Crystal record: BaSrAg2Ga6 (Amm2)

BaSrAg2Ga6 was modelled from BaAgGa3 (I4mm) by replacing 50% of the Ba by Sr in an ordered pattern.

r2SCAN: meta-GGA DFT, gave the structure
HSE06: hybrid DFT, relaxed for itself
PBEsol: plane-wave DFT, relaxed for itself
MACE-MPA-0: machine-learned potential, relaxed for itself

Computing times, on virtual CPUs of a shared AMD EPYC server
Method | k-points | One run
r2SCAN | 8×8×7 | 3.8 min on 1 CPU
PBEsol | 8×8×7 | 2.7 min on 1 CPU
r2SCAN+D4 | 8×8×7 | 57 s on 2 CPUs
HISS | 8×8×7 | 71 s on 16 CPUs
HSE06 | 8×8×7 | 76 s on 16 CPUs
MACE-MPA-0 | n/a | under 1 s on 1 CPU
One run is the wall time to compute the 10-atom cell from scratch, at fixed geometry with those k-points, plus any analysis of its bands, orbitals and charges, which differs between methods.

HSE06 tends to make a metal's bands too wide and its moments too large, so a GGA is often nearer to measurement. The density of states is a broadened average over interpolated bands, and can be 20% or more from the value at the Fermi level itself.

data_BaSrAg2Ga6
_symmetry_space_group_name_H-M 'Amm2'
_symmetry_Int_Tables_number 38
_cell_length_a 6.293
_cell_length_b 6.23
_cell_length_c 11.3
_cell_angle_alpha 90
_cell_angle_beta 90
_cell_angle_gamma 90
loop_
_atom_site_label
_atom_site_fract_x
_atom_site_fract_y
_atom_site_fract_z
Ga1 0.5 0 0.8761
Ga2 0 0 0.3945
Ga3 0.2375 0.2374 0.2536
Ag1 0 0 0.6251
Ag2 0.5 0 0.1192
Sr1 0 0 0.9979
Ba1 0.5 0 0.5044

At 0 K, r2SCAN finds no imaginary vibration at the zone centre.

Property | r2SCAN | HSE06 | PBEsol | MACE-MPA-0
Formation energy (eV/atom) | −0.407 | −0.383 | −0.405 | −0.392
Volume per atom (Å³) | 22.15 | 22.52 | 21.52 | 22.91
Bulk modulus (GPa) | n/a | 51 | 59 | 44
Density of states within 0.4 eV of E_F (states/eV per atom) | 0.36 | 0.33 | 0.39 | n/a
Shear modulus (GPa) | n/a | 27 | 28 | 22
Debye temperature from elasticity (K) | n/a | 241 | 244 | 219

It has no band gap in r2SCAN. It has none in HISS or HSE06 either.